Relaxed structures: Cd3ZnS4

In Cd3ZnS4, one Cd atom in 12 was replaced by Cu or In. All runs used one cell of 32 atoms, in which the atoms and the lattice relaxed.

Cu substituting for Cd in Cd3ZnS4 (P-43m), 1 in 12, relaxed in LDA (VASP):
{"group": "I-42m", "cell": {"a": 11.217, "c": 11.225}, "sites": [["Cd", "2a", 0, 0, 0], ["Cd", "4c", 0, 0.5, 0], ["Cd", "16j", 0.0021, 0.2456, 0.7456], ["Cu", "2b", 0, 0, 0.5], ["S", "8i", 0.1211, 0.1211, 0.6063], ["S", "8i", 0.1332, 0.1332, 0.1185], ["S", "16j", 0.1312, 0.3669, 0.8802], ["Zn", "8i", 0.2464, 0.2464, 0.5011]]}

In substituting for Cd in Cd3ZnS4 (P-43m), 1 in 12, relaxed in LDA (VASP):
{"group": "I-42m", "cell": {"a": 11.347, "c": 11.377}, "sites": [["Cd", "2a", 0, 0, 0], ["Cd", "4c", 0, 0.5, 0], ["Cd", "16j", 0.0012, 0.251, 0.2482], ["In", "2b", 0, 0, 0.5], ["S", "8i", 0.1317, 0.1317, 0.6185], ["S", "8i", 0.1321, 0.1321, 0.1175], ["S", "16j", 0.1313, 0.368, 0.3816], ["Zn", "8i", 0.249, 0.249, 0.9977]]}
